Relaxed structures: BaMg2Zn2Si3

In BaMg2Zn2Si3, one Ba atom in 4 was replaced by La or Hf. All runs used one cell of 32 atoms, in which the atoms and the lattice relaxed.

La substituting for Ba in BaMg2Zn2Si3 (P-4m2), 1 in 4, relaxed in PBEsol:
{"group": "I-4m2", "cell": {"a": 8.868, "c": 16.209}, "sites": [["Ba", "2b", 0, 0, 0.5], ["Ba", "4f", 0, 0.5, 0.0002], ["La", "2a", 0, 0, 0], ["Mg", "8i", 0, 0.2486, 0.1646], ["Mg", "8i", 0, 0.2521, 0.6626], ["Si", "2c", 0, 0.5, 0.25], ["Si", "2d", 0, 0.5, 0.75], ["Si", "4e", 0, 0, 0.2527], ["Si", "16j", 0.2464, 0.2466, 0.9266], ["Zn", "8i", 0, 0.2474, 0.8432], ["Zn", "8i", 0, 0.2536, 0.3438]]}

Hf substituting for Ba in BaMg2Zn2Si3 (P-4m2), 1 in 4, relaxed in PBEsol:
{"group": "I-4m2", "cell": {"a": 8.737, "c": 16.317}, "sites": [["Ba", "2b", 0, 0, 0.5], ["Ba", "4f", 0, 0.5, 0.0009], ["Hf", "2a", 0, 0, 0], ["Mg", "8i", 0, 0.2396, 0.166], ["Mg", "8i", 0, 0.2589, 0.6599], ["Si", "2c", 0, 0.5, 0.25], ["Si", "2d", 0, 0.5, 0.75], ["Si", "4e", 0, 0, 0.2632], ["Si", "16j", 0.2398, 0.2404, 0.928], ["Zn", "8i", 0, 0.2348, 0.8434], ["Zn", "8i", 0, 0.2592, 0.3457]]}
